Relaxed structures: SnGe2Si7

One point defect at a time was put into SnGe2Si7: Si vacancy (site 2 of 7); Si vacancy (site 6 of 7); Ge vacancy (site 2 of 2). The perfect cell has 30 atoms. Its lattice was held, and the atoms relaxed.

SnGe2Si7 (P1), relaxed in r2SCAN (VASP):
30
Lattice="-1.5259 -3.9496 5.3855 1.5259 -7.8992 -5.3855 8.7495 1.9748 5.3786" pbc="T T T"
Si 2.974 -7.9 -3.304
Si 4.587 -7.9 -1.593
Si 4.322 -5.924 -0.306
Sn 1.885 -9.875 0.545
Sn 1.885 -5.926 0.545
Sn 1.885 -1.976 0.545
Si 8.062 -5.924 0.758
Ge 5.794 -5.923 1.582
Ge 5.794 -1.973 1.582
Si 1.448 -7.9 2.081
Si 1.448 -3.95 2.081
Si 9.446 -5.925 2.678
Si 9.446 -1.976 2.678
Ge 5.322 -7.897 2.954
Ge 5.322 -3.948 2.954
Ge 5.322 0.002 2.954
Si 3.061 -7.9 3.793
Si 3.061 -3.95 3.793
Si 8.997 -7.9 3.925
Si 8.997 -3.95 3.925
Si 6.829 -7.9 4.837
Si 6.829 -3.95 4.837
Si 6.829 0 4.837
Si 2.796 -5.924 5.08
Si 2.796 -1.975 5.08
Si 6.536 -5.924 6.144
Si 6.536 -1.975 6.144
Ge 4.268 -1.973 6.967
Si 7.92 -1.976 8.063
Si 7.471 -3.95 9.31

SnGe2Si7 (P1), relaxed in PBEsol (VASP):
30
Lattice="-1.5231 -3.9455 5.3757 1.5231 -7.891 -5.3757 8.7379 1.9728 5.3701" pbc="T T T"
Si 2.969 -7.891 -3.299
Si 4.58 -7.892 -1.589
Si 4.317 -5.918 -0.304
Sn 1.883 -9.865 0.542
Sn 1.883 -5.919 0.542
Sn 1.883 -1.974 0.542
Si 8.053 -5.918 0.757
Ge 5.789 -5.918 1.582
Ge 5.789 -1.973 1.582
Si 1.446 -7.891 2.077
Si 1.446 -3.946 2.077
Si 9.434 -5.919 2.675
Si 9.434 -1.973 2.675
Ge 5.314 -7.89 2.949
Ge 5.314 -3.945 2.949
Ge 5.314 0.001 2.949
Si 3.057 -7.892 3.787
Si 3.057 -3.946 3.787
Si 8.983 -7.891 3.918
Si 8.983 -3.945 3.918
Si 6.817 -7.891 4.83
Si 6.817 -3.946 4.83
Si 6.817 0 4.83
Si 2.794 -5.918 5.072
Si 2.794 -1.972 5.072
Si 6.53 -5.918 6.133
Si 6.53 -1.972 6.133
Ge 4.266 -1.973 6.958
Si 7.91 -1.973 8.051
Si 7.46 -3.945 9.294

A neutral Si vacancy (site 2 of 7) in SnGe2Si7 (P1), 30-atom cell, spin-polarized, relaxed in r2SCAN (VASP):
29
Lattice="-1.5259 -3.9496 5.3855 1.5259 -7.8992 -5.3855 8.7495 1.9748 5.3786" pbc="T T T"
Si 4.65 -7.973 -1.731
Si 4.378 -6.01 -0.405
Sn 1.955 -10.201 0.545
Sn 1.966 -5.917 0.531
Si 8.123 -5.944 0.722
Sn 1.961 -1.453 0.75
Ge 5.844 -5.963 1.53
Ge 5.885 -1.972 1.533
Si 1.534 -8.037 2.041
Si 1.543 -3.783 2.036
Si -0.743 -3.942 2.641
Si -0.724 -7.888 2.703
Si 9.466 -5.939 2.653
Ge 5.412 -3.962 2.892
Ge 5.42 -0.025 2.942
Ge 5.378 -7.898 2.958
Si 3.093 -7.917 3.8
Si 3.16 -3.944 3.754
Si 9.077 -7.917 3.895
Si 9.086 -3.96 3.895
Si -1.122 -5.878 3.973
Si 6.912 -7.897 4.829
Si 6.908 -3.96 4.801
Si 6.957 -0.006 4.81
Si 2.878 -1.988 5.046
Si 2.816 -5.889 5.071
Si 6.636 -5.915 6.137
Si 6.612 -1.978 6.108
Ge 4.337 -1.979 6.957

A neutral Si vacancy (site 2 of 7) in SnGe2Si7 (P1), 30-atom cell, spin-polarized, relaxed in PBEsol (VASP) (doubtful):
29
Lattice="-1.5231 -3.9455 5.3757 1.5231 -7.891 -5.3757 8.7379 1.9728 5.3701" pbc="T T T"
Si 0.888 -8 -2.848
Si 0.795 -3.936 -2.645
Si 4.642 -7.979 -1.812
Si 4.359 -6.008 -0.455
Sn 1.973 -10.068 0.504
Sn 1.96 -5.879 0.505
Si 8.113 -5.955 0.712
Sn 1.821 -1.259 1.045
Ge 5.826 -5.966 1.494
Ge 5.855 -1.99 1.53
Si 1.523 -7.972 2.032
Si 1.536 -3.776 2.035
Si -0.736 -3.985 2.663
Ge 5.387 -3.99 2.891
Ge 5.434 -0.034 2.922
Ge 5.359 -7.877 2.952
Si 3.059 -7.867 3.812
Si 3.127 -3.957 3.774
Si 9.131 -4.04 3.815
Si 9.065 -7.916 3.855
Si -1.095 -5.884 4.053
Si 6.906 -7.896 4.815
Si 6.934 -4.005 4.762
Si 6.945 -0.028 4.809
Si 2.898 -1.963 5.017
Si 2.703 -5.861 5.133
Si 6.627 -5.925 6.135
Si 6.632 -2.019 6.091
Ge 4.348 -1.977 6.938

A neutral Si vacancy (site 6 of 7) in SnGe2Si7 (P1), 30-atom cell, spin-polarized, relaxed in PBEsol (VASP) (doubtful):
29
Lattice="-1.5231 -3.9455 5.3757 1.5231 -7.891 -5.3757 8.7379 1.9728 5.3701" pbc="T T T"
Si 4.509 -7.979 -1.85
Si 4.225 -6.008 -0.493
Sn 1.838 -10.068 0.466
Sn 1.826 -5.878 0.467
Si 7.979 -5.955 0.674
Sn 1.688 -1.259 1.007
Ge 5.69 -5.966 1.457
Ge 5.722 -1.992 1.491
Si 1.389 -7.971 1.994
Si 1.402 -3.776 1.997
Si 9.492 -6.027 2.484
Si 9.399 -1.963 2.687
Ge 5.225 -7.879 2.914
Ge 5.253 -3.99 2.853
Ge 5.302 -0.034 2.883
Si 2.993 -3.957 3.737
Si 2.926 -7.867 3.773
Si 8.931 -7.915 3.817
Si 8.997 -4.04 3.777
Si 6.8 -4.005 4.724
Si 6.772 -7.896 4.777
Si 6.811 -0.027 4.771
Si 2.763 -1.962 4.979
Si 2.57 -5.861 5.095
Si 6.493 -5.925 6.097
Si 6.498 -2.018 6.052
Ge 4.214 -1.978 6.898
Si 7.868 -2.012 7.995
Si 7.509 -3.911 9.386

A neutral Ge vacancy (site 2 of 2) in SnGe2Si7 (P1), 30-atom cell, relaxed in r2SCAN (VASP):
29
Lattice="-1.5259 -3.9496 5.3855 1.5259 -7.8992 -5.3855 8.7495 1.9748 5.3786" pbc="T T T"
Si 2.826 -7.859 -3.307
Si 4.566 -7.876 -1.61
Si 4.855 -5.947 -0.168
Sn 1.864 -9.857 0.509
Sn 2.189 -5.957 0.579
Si 7.601 -5.9 0.571
Sn 1.871 -1.969 0.587
Ge 5.801 -2.115 1.604
Si 1.497 -7.911 2.145
Si 1.49 -3.991 2.11
Si 9.194 -5.903 2.583
Si 9.468 -1.982 2.721
Ge 5.32 -7.539 2.823
Ge 5.286 -0.038 2.878
Ge 5.374 -4.195 2.959
Si 3.149 -7.911 3.831
Si 3.108 -3.978 3.835
Si 8.943 -7.901 3.897
Si 9.074 -3.97 4
Si 6.744 -7.864 4.763
Si 6.746 0.002 4.801
Si 6.862 -3.97 4.886
Si 2.787 -5.952 5.116
Si 2.806 -1.958 5.072
Si 6.497 -1.964 6.139
Si 6.553 -5.95 6.179
Ge 4.237 -1.861 6.996
Si 7.926 -1.989 8.044
Si 7.44 -3.931 9.341

A neutral Ge vacancy (site 2 of 2) in SnGe2Si7 (P1), 30-atom cell, relaxed in PBEsol (VASP):
29
Lattice="-1.5231 -3.9455 5.3757 1.5231 -7.891 -5.3757 8.7379 1.9728 5.3701" pbc="T T T"
Si 2.815 -7.84 -3.281
Si 4.551 -7.857 -1.569
Si 4.908 -5.967 -0.046
Sn 1.858 -9.85 0.501
Sn 2.205 -5.96 0.582
Si 7.556 -5.872 0.59
Sn 1.877 -1.956 0.592
Ge 5.799 -2.099 1.6
Si 1.488 -3.989 2.1
Si 1.51 -7.915 2.169
Si 9.166 -5.889 2.571
Ge 5.286 -7.505 2.744
Si 9.457 -1.976 2.716
Ge 5.39 -4.22 2.884
Ge 5.264 -0.035 2.884
Si 3.127 -3.981 3.802
Si 3.165 -7.94 3.862
Si 8.917 -7.892 3.882
Si 9.072 -3.965 3.998
Si 6.705 -7.844 4.719
Si 6.724 0.017 4.809
Si 6.848 -3.961 4.851
Si 2.794 -5.943 5.096
Si 2.805 -1.972 5.058
Si 6.478 -1.964 6.121
Si 6.549 -5.933 6.153
Ge 4.222 -1.873 6.993
Si 7.911 -1.99 8.022
Si 7.424 -3.92 9.333
